Trigonal Nb3VC3Si from first principles

The starting structure is that of Nb4C3Si (P6_3/mmc), with 1/4 of the Nb replaced by V in one ordered arrangement.

The geometry is from r2SCAN (VASP, 520 eV cutoff) under symmetry constraints. Values from PBE (Quantum ESPRESSO) and the machine-learned potential PET-OMAD-S follow a separate relaxation.

Computing times, on virtual CPUs of a shared server
Method | k-points | One run
r2SCAN (VASP) | 12×12×2 | not given
r2SCAN (GPAW) | 12×12×2 | 4.9 min on 8 CPUs
PBE (Quantum ESPRESSO) | 12×12×2 | not given
r2SCAN+rVV10 (VASP) | 12×12×2 | not given
PET-OMAD-S | n/a | under 1 s on 1 CPU
One run is the wall time to compute the 16-atom cell from scratch, at fixed geometry with those k-points, plus any analysis of its bands, orbitals and charges, which differs between methods.

The density of states is a broadened average over interpolated bands, and can be 20% or more from the value at the Fermi level itself. The formation energy's elemental references include diamond-cubic C.

Formation energy (eV/atom): r2SCAN gives −0.619, PBE gives −0.566, PET-OMAD-S gives −0.607
Volume per atom (Å³): r2SCAN gives 11.98, PBE gives 12.04, PET-OMAD-S gives 11.74
Bulk modulus (GPa): PET-OMAD-S gives 227
Density of states within 0.4 eV of E_F (states/eV per atom): r2SCAN gives 0.47, PBE gives 0.50

It has no band gap in r2SCAN, and the states at the Fermi level are mainly Nb d and V d.

At 0 K, PET-OMAD-S finds no imaginary vibration in a supercell of 64 atoms.

The crystal is trigonal (P3m1). Its primitive cell in fractional coordinates:
a, b, c = 3.134, 3.134, 22.534 Å; α, β, γ = 90°, 90°, 120°
C 0.3333 0.6667 0.9886
C 0.3333 0.6667 0.5047
C 0.6667 0.3333 0.8843
C 0 0 0.1039
C 0 0 0.3883
C 0.6667 0.3333 0.621
Si 0 0 0.7624
Si 0.6667 0.3333 0.2463
V 0 0 0.9362
V 0.3333 0.6667 0.841
Nb 0.6667 0.3333 0.046
Nb 0.6667 0.3333 0.4455
Nb 0 0 0.564
Nb 0.3333 0.6667 0.1584
Nb 0.3333 0.6667 0.3352
Nb 0.3333 0.6667 0.6744